Crystal record: CaInAlO4 (R3m)

The starting structure is that of InGaZnO4 (R3m), with Ga replaced by Al and Zn replaced by Ca.

Method
We optimised the atoms and lattice with plane-wave PBEsol in Quantum ESPRESSO, keeping the symmetry. For comparison we relaxed it with the machine-learned potential MACE-MPA-0.

Computing times, on virtual CPUs of a shared server
Method | k-points | One run
PBEsol (Quantum ESPRESSO) | 9×9×9 | 1.9 min on 6 CPUs
MACE-MPA-0 | n/a | under 1 s on 1 CPU
One run is the wall time to compute the 7-atom cell from scratch, at fixed geometry with those k-points, plus any analysis of its bands, orbitals and charges, which differs between methods.

Properties
Property | Method and value
Band gap (eV) | PBEsol gives 2.18
Formation energy (eV/atom) | PBEsol gives −2.448, MACE-MPA-0 gives −2.533
Volume per atom (Å³) | PBEsol gives 12.49, MACE-MPA-0 gives 13.01
Harmonic-mean electron mass (m_e) | PBEsol gives 0.323
Highest TO phonon at Γ (cm⁻¹) | MACE-MPA-0 gives 682

In PBEsol the gap is indirect; the valence edge is mainly O p; the conduction edge is mainly In s and O s.

Stability
At 0 K, PBEsol in the program VASP finds it unstable against strain.

Structure
data_CaInAlO4
_symmetry_space_group_name_H-M 'R3m'
_symmetry_Int_Tables_number 160
_cell_length_a 3.376
_cell_length_b 3.376
_cell_length_c 26.587
_cell_angle_alpha 90
_cell_angle_beta 90
_cell_angle_gamma 120
loop_
_atom_site_label
_atom_site_fract_x
_atom_site_fract_y
_atom_site_fract_z
O1 0 0 0.6977
O2 0 0 0.2853
O3 0 0 0.8823
O4 0 0 0.1468
Al1 0 0 0.2156
Ca1 0 0 0.7822
In1 0 0 0.9901

Ca has 5 O at 2.12 to 2.66 Å; Al has 5 O at 1.83 to 1.95 Å; In has 6 O at 2.20 to 2.23 Å.